Ti3MoS4Se2Te2 (Cm)

Ti3MoS4Se2Te2 was modelled from Mo2S2SeTe (Pm; itself made from MoSe2 by substitution) by replacing 75% of the Mo by Ti in an ordered pattern.

Method
The geometry is from r2SCAN+D3(BJ) (our DFT code, 500 eV cutoff) under symmetry constraints. Single-point runs followed with the hybrid HSE06+D3(BJ) (our DFT code). Values from rVV10 (our DFT code) follow a separate relaxation.

Computing times, on virtual CPUs of a shared Intel Xeon server
Method | k-points | One run
r2SCAN+D3(BJ) (our DFT code) | 6×6×5 | 2 min on 16 CPUs
r2SCAN+D3(BJ) (VASP) | 6×6×5 | not given
rVV10 (our DFT code) | 6×6×5 | 2.5 min on 6 CPUs
r2SCAN+D3(BJ)-ATM (our DFT code) | 6×6×5 | 6.7 min on 2 CPUs
HSE06+D3(BJ) (our DFT code) | 4×4×3 | 6.5 min on 4 CPUs
HSEsol (our DFT code) | 4×4×3 | 5.3 min on 4 CPUs
One run is the wall time to compute the 12-atom cell from scratch, at fixed geometry with those k-points, plus any analysis of its bands, orbitals and charges, which differs between methods.

Spin-orbit coupling is left out of the properties listed below, though the crystal holds Te. The formation energy's elemental references include the S8 molecule. Bulk Ti3MoS4Se2Te2 was computed with parallel spins. At its relaxed geometry under rVV10, the lower of two antiparallel starts ends within 15 meV per magnetic atom, so the true order is left open. That test may not hold for r2SCAN+D3(BJ), which finds much larger moments.

Structure
Monoclinic, Cm (No. 8), with a = 11.913 Å, b = 6.782 Å, c = 7.525 Å, β = 120.7°
S 2a (0.4045, 0, 0.221), 2a (0.9094, 0, 0.230), 2a (0.7568, 0, 0.763), 2a (0.2548, 0, 0.756)
Se 4b (0.0026, 0.254, 0.753)
Ti 4b (0.4075, 0.251, 0.994), 2a (0.1665, 0, 0.974)
Mo 2a (0.6742, 0, 0.999)
Te 4b (0.1743, 0.249, 0.283)

Stability
Its r2SCAN+D3(BJ) energy of mixing from Mo2S2SeTe and Ti2S2SeTe in the Pm structure is +33 meV/atom.

Properties
Property | r2SCAN+D3(BJ) | HSE06+D3(BJ) | rVV10
Band gap (eV) | 0.04 | 0.27 | 0.00
Formation energy (eV/atom) | −1.043 | n/a | −0.896
Spin moment per atom (μB) | 0.17 | 0.17 | 0.15
Volume per atom (Å³) | 21.79 | n/a | 22.37

The r2SCAN+D3(BJ) gap is so narrow that the bands may be crossed or inverted.